Relaxed structures: In2GaAlO6

A uniaxial stress strained In2GaAlO6 along [0001]. Positive strain is tensile. The atoms and the rest of the lattice relaxed, so that the only stress is the imposed one.

In2GaAlO6 (R3), -1% uniaxial strain along [0001], relaxed in PBEsol (Quantum ESPRESSO):
{"group": "R3", "cell": {"a": 5.212, "c": 13.44}, "sites": [["Al", "3a", 0, 0, 0.6489], ["Ga", "3a", 0, 0, 0.1459], ["In", "3a", 0, 0, 0.3663], ["In", "3a", 0, 0, 0.8687], ["O", "9b", 0.0072, 0.3901, 0.913], ["O", "9b", 0.0222, 0.6251, 0.4104]]}

In2GaAlO6 (R3), +1% uniaxial strain along [0001], relaxed in PBEsol (Quantum ESPRESSO):
{"group": "R3", "cell": {"a": 5.192, "c": 13.712}, "sites": [["Al", "3a", 0, 0, 0.6493], ["Ga", "3a", 0, 0, 0.1462], ["In", "3a", 0, 0, 0.3641], ["In", "3a", 0, 0, 0.8666], ["O", "9b", 0.0072, 0.3895, 0.9137], ["O", "9b", 0.0221, 0.6255, 0.4109]]}

In2GaAlO6 (R3), +2% uniaxial strain along [0001], relaxed in PBEsol (Quantum ESPRESSO):
{"group": "R3", "cell": {"a": 5.182, "c": 13.848}, "sites": [["Al", "3a", 0, 0, 0.3505], ["Ga", "3a", 0, 0, 0.8536], ["In", "3a", 0, 0, 0.1343], ["In", "3a", 0, 0, 0.6369], ["O", "9b", 0.0558, 0.3405, 0.4193], ["O", "9b", 0.0629, 0.7075, 0.9222]]}

In2GaAlO6 (R3), +2% uniaxial strain along [0001], other dimensions held, relaxed in PBEsol (Quantum ESPRESSO):
{"group": "R3", "cell": {"a": 5.202, "c": 13.848}, "sites": [["Al", "3a", 0, 0, 0.3507], ["Ga", "3a", 0, 0, 0.8539], ["In", "3a", 0, 0, 0.1344], ["In", "3a", 0, 0, 0.637], ["O", "9b", 0.0554, 0.3406, 0.4192], ["O", "9b", 0.0625, 0.707, 0.9221]]}
